Relaxed structures: Co

Films of Co with (111) faces were cut to different thicknesses. Each has the bulk's composition, and bare surfaces. The in-plane lattice was held at the bulk's, and all atoms relaxed.

The (111) surface of Co (Fm-3m), 4.0 Å film, spin-polarized, relaxed in PBEsol (VASP):
2
Lattice="2.4468 0 0 -1.2234 2.119 0 0 0 15.001" pbc="T T F"
Co 1.223 0.706 6.556
Co 0 1.413 8.445

The (111) surface of Co (Fm-3m), 4.0 Å film, spin-polarized, relaxed in LDA (our DFT code):
2
Lattice="2.4209 0 0 -1.2105 2.0966 0 0 0 15.001" pbc="T T F"
Co 1.21 0.699 6.564
Co 0 1.398 8.437

The (111) surface of Co (Fm-3m), 4.0 Å film, spin-polarized, relaxed in r2SCAN (our DFT code):
2
Lattice="2.4849 0 0 -1.2424 2.152 0 0 0 15.001" pbc="T T F"
Co 1.242 0.717 6.562
Co 0 1.435 8.439

The (111) surface of Co (Fm-3m), 6.0 Å film, spin-polarized, relaxed in PBEsol (VASP):
3
Lattice="2.4468 0 0 -1.2234 2.119 0 0 0 17.002" pbc="T T F"
Co 1.223 0.706 6.534
Co 0 1.413 8.501
Co 0 0 10.468

The (111) surface of Co (Fm-3m), 6.0 Å film, spin-polarized, relaxed in LDA (our DFT code):
3
Lattice="2.4209 0 0 -1.2105 2.0966 0 0 0 17.002" pbc="T T F"
Co 1.21 0.699 6.553
Co 0 1.398 8.501
Co 0 0 10.449

The (111) surface of Co (Fm-3m), 6.0 Å film, spin-polarized, relaxed in r2SCAN (our DFT code):
3
Lattice="2.4849 0 0 -1.2424 2.152 0 0 0 17.002" pbc="T T F"
Co 1.242 0.717 6.523
Co 0 1.435 8.501
Co 0 0 10.479

The (111) surface of Co (Fm-3m), 8.0 Å film, spin-polarized, relaxed in PBEsol (VASP):
4
Lattice="2.4468 0 0 -1.2234 2.119 0 0 0 19.003" pbc="T T F"
Co 1.223 0.706 6.543
Co 0 1.413 8.473
Co 0 0 10.53
Co 1.223 0.706 12.46

The (111) surface of Co (Fm-3m), 8.0 Å film, spin-polarized, relaxed in LDA (our DFT code):
4
Lattice="2.4209 0 0 -1.2105 2.0966 0 0 0 19.003" pbc="T T F"
Co 1.21 0.699 6.576
Co 0 1.398 8.485
Co 0 0 10.518
Co 1.21 0.699 12.427

The (111) surface of Co (Fm-3m), 8.0 Å film, spin-polarized, relaxed in r2SCAN (our DFT code):
4
Lattice="2.4849 0 0 -1.2424 2.152 0 0 0 19.003" pbc="T T F"
Co 1.242 0.717 6.534
Co 0 1.435 8.472
Co 0 0 10.531
Co 1.242 0.717 12.469

The (111) surface of Co (Fm-3m), 10.0 Å film, spin-polarized, relaxed in PBEsol (VASP):
5
Lattice="2.4468 0 0 -1.2234 2.119 0 0 0 21.004" pbc="T T F"
Co 1.223 0.706 6.54
Co 0 1.413 8.484
Co 0 0 10.502
Co 1.223 0.706 12.52
Co 0 1.413 14.464

The (111) surface of Co (Fm-3m), 10.0 Å film, spin-polarized, relaxed in LDA (our DFT code):
5
Lattice="2.4209 0 0 -1.2105 2.0966 0 0 0 21.004" pbc="T T F"
Co 1.21 0.699 6.578
Co 0 1.398 8.504
Co 0 0 10.502
Co 1.21 0.699 12.5
Co 0 1.398 14.426

The (111) surface of Co (Fm-3m), 10.0 Å film, spin-polarized, relaxed in r2SCAN (our DFT code):
5
Lattice="2.4849 0 0 -1.2424 2.152 0 0 0 21.004" pbc="T T F"
Co 1.242 0.717 6.502
Co 0 1.435 8.453
Co 0 0 10.502
Co 1.242 0.717 12.551
Co 0 1.435 14.502
